Relaxed structures: Y

The crystal structure of Y at 6 GPa was changed from hcp to R-3m, bcc or fcc. The composition was held, and the atoms and the lattice relaxed at 6 GPa within each structure's symmetry.

Y (P63/mmc), at 6 GPa, relaxed in SCAN (GPAW):
{"group": "P6_3/mmc", "cell": {"a": 3.528, "c": 5.453}, "sites": [["Y", "2c", "1/3", "2/3", 0.25]]}

Y (R-3m), at 6 GPa, relaxed in PBEsol (VASP):
{"group": "R-3m", "cell": {"a": 3.406, "c": 24.501}, "sites": [["Y", "3a", 0, 0, 0], ["Y", "6c", 0, 0, 0.2223]]}

Y (R-3m), at 6 GPa, relaxed in PBE (CP2K):
{"group": "R-3m", "cell": {"a": 3.472, "c": 24.963}, "sites": [["Y", "3a", 0, 0, 0], ["Y", "6c", 0, 0, 0.2221]]}

Y (Im-3m), at 6 GPa, relaxed in PBEsol (VASP):
{"group": "Im-3m", "cell": {"a": 3.81}, "sites": [["Y", "2a", 0, 0, 0]]}

Y (Im-3m), at 6 GPa, relaxed in PBE (CP2K):
{"group": "Im-3m", "cell": {"a": 3.876}, "sites": [["Y", "2a", 0, 0, 0]]}

Y (Fm-3m), at 6 GPa, relaxed in PBEsol (VASP):
{"group": "Fm-3m", "cell": {"a": 4.778}, "sites": [["Y", "4a", 0, 0, 0]]}

Y (Fm-3m), at 6 GPa, relaxed in PBE (GPAW):
{"group": "Fm-3m", "cell": {"a": 4.856}, "sites": [["Y", "4a", 0, 0, 0]]}

Y (Fm-3m), at 6 GPa, relaxed in SCAN (GPAW):
{"group": "Fm-3m", "cell": {"a": 4.871}, "sites": [["Y", "4a", 0, 0, 0]]}
